Relaxed structures: ZnO

In ZnO, one Zn atom in 18 was replaced by Sn, Sb or Au. All runs used one cell of 36 atoms, in which the atoms and the lattice relaxed.

Sn substituting for Zn in ZnO (P63mc), 1 in 18, relaxed in r2SCAN:
{"group": "R3m", "cell": {"a": 9.754, "c": 15.894}, "sites": [["O", "3a", 0, 0, 0.0964], ["O", "3a", 0, 0, 0.4068], ["O", "3a", 0, 0, 0.7657], ["O", "9b", 0.2165, 0.4329, 0.2699], ["O", "9b", 0.221, 0.4419, 0.9257], ["O", "9b", 0.2219, 0.4439, 0.597], ["O", "18c", 0.0008, 0.336, 0.7637], ["Sn", "3a", 0, 0, 0.5495], ["Zn", "3a", 0, 0, 0.223], ["Zn", "3a", 0, 0, 0.8915], ["Zn", "9b", 0.2193, 0.4385, 0.0499], ["Zn", "9b", 0.221, 0.4421, 0.3948], ["Zn", "9b", 0.2216, 0.1108, 0.0563], ["Zn", "18c", 0.0009, 0.3351, 0.555]]}

Sn substituting for Zn in ZnO (P63mc), 1 in 18, relaxed in PBEsol:
{"group": "R3m", "cell": {"a": 9.747, "c": 15.871}, "sites": [["O", "3a", 0, 0, 0.0961], ["O", "3a", 0, 0, 0.4127], ["O", "3a", 0, 0, 0.7649], ["O", "9b", 0.2157, 0.4315, 0.2689], ["O", "9b", 0.2216, 0.4431, 0.9267], ["O", "9b", 0.2221, 0.4442, 0.5966], ["O", "18c", 0.0011, 0.3357, 0.7635], ["Sn", "3a", 0, 0, 0.5514], ["Zn", "3a", 0, 0, 0.2221], ["Zn", "3a", 0, 0, 0.8907], ["Zn", "9b", 0.2193, 0.4385, 0.0508], ["Zn", "9b", 0.221, 0.4421, 0.3942], ["Zn", "9b", 0.2216, 0.1108, 0.0557], ["Zn", "18c", 0.0011, 0.3362, 0.5548]]}

Sn substituting for Zn in ZnO (P63mc), 1 in 18, relaxed in r2SCAN+D3(BJ):
{"group": "R3m", "cell": {"a": 9.718, "c": 15.846}, "sites": [["O", "3a", 0, 0, 0.072], ["O", "3a", 0, 0, 0.4327], ["O", "3a", 0, 0, 0.7632], ["O", "9b", 0.2168, 0.4336, 0.9367], ["O", "9b", 0.2208, 0.4416, 0.5921], ["O", "9b", 0.2219, 0.4437, 0.2639], ["O", "18c", 0.0007, 0.336, 0.4304], ["Sn", "3a", 0, 0, 0.2155], ["Zn", "3a", 0, 0, 0.5585], ["Zn", "3a", 0, 0, 0.8899], ["Zn", "9b", 0.2191, 0.4382, 0.7163], ["Zn", "9b", 0.2211, 0.4423, 0.0617], ["Zn", "9b", 0.2216, 0.1108, 0.7231], ["Zn", "18c", 0.0005, 0.3324, 0.555]]}

Sn substituting for Zn in ZnO (P63mc), 1 in 18, relaxed in HSE06:
{"group": "R3m", "cell": {"a": 9.797, "c": 15.929}, "sites": [["O", "3a", 0, 0, 0.0719], ["O", "3a", 0, 0, 0.4321], ["O", "3a", 0, 0, 0.7631], ["O", "9b", 0.2167, 0.4333, 0.9364], ["O", "9b", 0.2207, 0.4414, 0.5922], ["O", "9b", 0.222, 0.444, 0.2636], ["O", "18c", 0.0007, 0.3358, 0.4303], ["Sn", "3a", 0, 0, 0.2163], ["Zn", "3a", 0, 0, 0.5582], ["Zn", "3a", 0, 0, 0.8904], ["Zn", "9b", 0.2195, 0.439, 0.7167], ["Zn", "9b", 0.2209, 0.4419, 0.0615], ["Zn", "9b", 0.2215, 0.1108, 0.7233], ["Zn", "18c", 0.0008, 0.335, 0.2219]]}

Sb substituting for Zn in ZnO (P63mc), 1 in 18, relaxed in r2SCAN:
{"group": "R3m", "cell": {"a": 9.735, "c": 16.054}, "sites": [["O", "3a", 0, 0, 0.0583], ["O", "3a", 0, 0, 0.4351], ["O", "3a", 0, 0, 0.7649], ["O", "9b", 0.2194, 0.1097, 0.271], ["O", "9b", 0.2197, 0.4393, 0.5908], ["O", "9b", 0.2209, 0.4418, 0.2655], ["O", "18c", 0.0037, 0.3346, 0.7643], ["Sb", "3a", 0, 0, 0.2148], ["Zn", "3a", 0, 0, 0.5606], ["Zn", "3a", 0, 0, 0.8913], ["Zn", "9b", 0.2189, 0.4379, 0.7143], ["Zn", "9b", 0.2208, 0.1104, 0.7242], ["Zn", "9b", 0.2216, 0.4433, 0.0642], ["Zn", "18c", 0.0006, 0.3304, 0.5542]]}

Sb substituting for Zn in ZnO (P63mc), 1 in 18, relaxed in PBEsol:
{"group": "R3m", "cell": {"a": 9.747, "c": 15.967}, "sites": [["O", "3a", 0, 0, 0.0756], ["O", "3a", 0, 0, 0.4316], ["O", "3a", 0, 0, 0.7627], ["O", "9b", 0.2177, 0.4354, 0.9362], ["O", "9b", 0.2214, 0.4428, 0.2637], ["O", "9b", 0.2219, 0.4438, 0.5932], ["O", "18c", 0.0001, 0.3359, 0.4306], ["Sb", "3a", 0, 0, 0.2176], ["Zn", "3a", 0, 0, 0.5578], ["Zn", "3a", 0, 0, 0.8875], ["Zn", "9b", 0.2188, 0.4375, 0.7162], ["Zn", "9b", 0.221, 0.4419, 0.0628], ["Zn", "9b", 0.2212, 0.1106, 0.7223], ["Zn", "18c", 0.0019, 0.3383, 0.2211]]}

Sb substituting for Zn in ZnO (P63mc), 1 in 18, relaxed in r2SCAN+D3(BJ):
{"group": "R3m", "cell": {"a": 9.701, "c": 15.996}, "sites": [["O", "3a", 0, 0, 0.0577], ["O", "3a", 0, 0, 0.4353], ["O", "3a", 0, 0, 0.7651], ["O", "9b", 0.2193, 0.1096, 0.271], ["O", "9b", 0.2196, 0.4391, 0.5907], ["O", "9b", 0.2209, 0.4417, 0.2657], ["O", "18c", 0.0038, 0.3347, 0.7643], ["Sb", "3a", 0, 0, 0.214], ["Zn", "3a", 0, 0, 0.5608], ["Zn", "3a", 0, 0, 0.8915], ["Zn", "9b", 0.2188, 0.4375, 0.7141], ["Zn", "9b", 0.2208, 0.1104, 0.7243], ["Zn", "9b", 0.2217, 0.4434, 0.0641], ["Zn", "18c", 0.0003, 0.3305, 0.5543]]}

Sb substituting for Zn in ZnO (P63mc), 1 in 18, relaxed in HSE06:
{"group": "R3m", "cell": {"a": 9.779, "c": 16.1}, "sites": [["O", "3a", 0, 0, 0.0991], ["O", "3a", 0, 0, 0.3877], ["O", "3a", 0, 0, 0.7686], ["O", "9b", 0.2158, 0.1079, 0.604], ["O", "9b", 0.2189, 0.4378, 0.9238], ["O", "9b", 0.2209, 0.4418, 0.5989], ["O", "18c", 0.0038, 0.3351, 0.0975], ["Sb", "3a", 0, 0, 0.5485], ["Zn", "3a", 0, 0, 0.227], ["Zn", "3a", 0, 0, 0.8944], ["Zn", "9b", 0.2193, 0.4386, 0.0477], ["Zn", "9b", 0.2204, 0.1102, 0.0582], ["Zn", "9b", 0.2218, 0.4436, 0.3976], ["Zn", "18c", 0.0004, 0.3297, 0.8875]]}

Au substituting for Zn in ZnO (P63mc), 1 in 18, spin-polarized, relaxed in r2SCAN:
36
Lattice="-4.8613 -2.7539 -5.2474 4.8613 -2.7539 -5.2474 0 -5.6666 5.3318" pbc="T T T"
Zn 0.007 -7.439 -7.865
Zn 1.615 -4.612 -7.876
Zn -1.528 -4.686 -7.8
O -0.002 -7.445 -5.878
O 1.615 -4.626 -5.884
O -1.597 -4.632 -5.832
Zn 1.615 -6.503 -5.264
Zn -3.246 -3.706 -5.254
Zn 0.013 -3.635 -5.267
Zn 3.218 -3.635 -5.267
Zn -0.012 -9.296 -5.164
Zn -1.59 -6.491 -5.217
O 1.615 -6.551 -3.282
O -3.246 -3.732 -3.255
O -0.047 -3.744 -3.294
O 3.277 -3.744 -3.294
O 0 -9.337 -3.18
O -1.639 -6.563 -3.228
Zn 1.615 -4.656 -2.783
Zn 0.018 -7.452 -2.55
Zn 3.213 -7.452 -2.55
Zn -1.638 -4.685 -2.618
Zn -0.102 -1.932 -2.553
Zn -3.246 -7.475 -2.489
O 1.615 -4.467 -0.85
O -0.069 -7.491 -0.609
O 3.3 -7.491 -0.609
O -1.629 -4.691 -0.63
O -0.034 -1.878 -0.584
O -3.246 -7.487 -0.536
Zn -0.041 -3.737 0.031
Zn -1.618 -6.542 0.084
Au 1.615 -6.058 0.434
O 0.008 -3.81 2.02
O -1.631 -6.583 2.068
O 1.615 -6.759 2.356

Au substituting for Zn in ZnO (P63mc), 1 in 18, spin-polarized, relaxed in PBEsol:
36
Lattice="-4.855 -2.7499 -5.247 4.855 -2.7499 -5.247 0 -5.6524 5.3282" pbc="T T T"
Zn 0.007 -7.424 -7.862
Zn 1.613 -4.606 -7.872
Zn -1.524 -4.68 -7.801
O -0.001 -7.43 -5.879
O 1.613 -4.616 -5.885
O -1.596 -4.627 -5.835
Zn 1.613 -6.49 -5.262
Zn -3.242 -3.7 -5.254
Zn 0.012 -3.627 -5.268
Zn 3.215 -3.627 -5.268
Zn -0.015 -9.279 -5.166
Zn -1.589 -6.486 -5.211
O 1.613 -6.541 -3.283
O -3.242 -3.726 -3.259
O -0.047 -3.74 -3.298
O 3.273 -3.74 -3.298
O 0.002 -9.318 -3.184
O -1.631 -6.548 -3.225
Zn 1.613 -4.65 -2.788
Zn -1.636 -4.674 -2.615
Zn -0.105 -1.93 -2.554
Zn -3.242 -7.461 -2.5
Zn 0.02 -7.438 -2.546
Zn 3.207 -7.438 -2.546
O 1.613 -4.46 -0.858
O -0.056 -7.466 -0.605
O 3.282 -7.466 -0.605
O -1.628 -4.68 -0.632
O -0.033 -1.877 -0.588
O -3.242 -7.472 -0.546
Zn -0.039 -3.736 0.036
Zn -1.614 -6.529 0.081
Au 1.613 -6.026 0.439
O 0.003 -3.798 2.022
O -1.63 -6.568 2.063
O 1.613 -6.753 2.337

Au substituting for Zn in ZnO (P63mc), 1 in 18, spin-polarized, relaxed in r2SCAN+D3(BJ):
36
Lattice="-4.8434 -2.7425 -5.2298 4.8434 -2.7425 -5.2298 0 -5.6484 5.3166" pbc="T T T"
Zn 0.007 -7.412 -7.838
Zn -1.52 -4.668 -7.771
Zn 1.609 -4.593 -7.85
O -0.003 -7.417 -5.858
O 1.609 -4.607 -5.865
O -1.59 -4.614 -5.809
Zn -1.585 -6.468 -5.197
Zn 1.609 -6.477 -5.248
Zn -3.234 -3.691 -5.236
Zn 0.014 -3.617 -5.25
Zn 3.205 -3.617 -5.25
Zn -0.013 -9.26 -5.143
O 1.609 -6.527 -3.273
O -0.048 -3.731 -3.284
O 3.266 -3.731 -3.284
O 0 -9.302 -3.166
O -1.634 -6.542 -3.214
O -3.234 -3.718 -3.244
Zn 1.609 -4.639 -2.778
Zn -1.632 -4.67 -2.608
Zn -3.234 -7.452 -2.478
Zn 0.019 -7.423 -2.539
Zn 3.2 -7.423 -2.539
Zn -0.105 -1.926 -2.542
O 1.609 -4.45 -0.851
O -0.062 -7.459 -0.603
O 3.281 -7.459 -0.603
O -1.622 -4.675 -0.628
O -0.035 -1.872 -0.579
O -3.234 -7.461 -0.53
Zn -0.039 -3.725 0.033
Zn -1.612 -6.518 0.087
Au 1.609 -6.038 0.434
O 0.009 -3.799 2.015
O -1.625 -6.559 2.064
O 1.609 -6.739 2.354

Au substituting for Zn in ZnO (P63mc), 1 in 18, spin-polarized, relaxed in HSE06:
36
Lattice="-4.8895 -2.7594 -5.2546 4.8895 -2.7594 -5.2546 0 -5.6904 5.3456" pbc="T T T"
Zn 0.007 -7.463 -7.879
Zn 1.625 -4.621 -7.882
Zn -1.546 -4.689 -7.817
O 0 -7.463 -5.881
O 1.625 -4.632 -5.883
O -1.61 -4.639 -5.842
Zn 1.625 -6.519 -5.265
Zn -3.265 -3.713 -5.257
Zn 0.009 -3.644 -5.272
Zn 3.24 -3.644 -5.272
Zn -0.006 -9.32 -5.161
Zn -1.597 -6.502 -5.234
O 1.625 -6.57 -3.274
O -0.046 -3.756 -3.29
O 3.296 -3.756 -3.29
O -3.265 -3.746 -3.252
O 0.002 -9.368 -3.17
O -1.655 -6.594 -3.237
Zn 1.625 -4.666 -2.777
Zn -1.647 -4.703 -2.624
Zn -0.095 -1.929 -2.563
Zn -3.265 -7.494 -2.481
Zn 0.014 -7.473 -2.548
Zn 3.236 -7.473 -2.548
O 1.625 -4.506 -0.83
O -0.072 -7.505 -0.592
O 3.321 -7.505 -0.592
O -1.64 -4.704 -0.627
O -0.03 -1.879 -0.587
O -3.265 -7.512 -0.526
Zn -0.044 -3.743 0.021
Zn -1.634 -6.561 0.093
Au 1.625 -6.126 0.403
O 0.015 -3.834 2.018
O -1.642 -6.609 2.085
O 1.625 -6.775 2.335
